Relaxed structures: MnS

In MnS, every Mn atom was replaced by Ni or Cd. Each began in the structure of MnS, and the atoms and the lattice relaxed within its symmetry.

MnS (R-3m), spin-polarized, relaxed in LDA (CP2K):
{"group": "R-3m", "cell": {"a": 3.525, "c": 8.554}, "sites": [["Mn", "3a", 0, 0, 0], ["S", "3b", 0, 0, 0.5]]}

NiS (R-3m), spin-polarized, relaxed in PBE (VASP):
{"group": "R-3m", "cell": {"a": 3.35, "c": 8.221}, "sites": [["Ni", "3a", 0, 0, 0], ["S", "3b", 0, 0, 0.5]]}

CdS (Fm-3m), relaxed in PBE (VASP):
{"group": "Fm-3m", "cell": {"a": 5.504}, "sites": [["Cd", "4a", 0, 0, 0], ["S", "4b", 0, 0, 0.5]]}

CdS (Fm-3m), relaxed in LDA (CP2K):
{"group": "Fm-3m", "cell": {"a": 5.383}, "sites": [["Cd", "4a", 0, 0, 0], ["S", "4b", 0, 0, 0.5]]}

CdS (R-3m), held on the lattice of MnS, relaxed in PBE (VASP):
{"group": "R-3m", "cell": {"a": 3.64, "c": 8.829}, "sites": [["Cd", "3a", 0, 0, 0], ["S", "3b", 0, 0, 0.5]]}
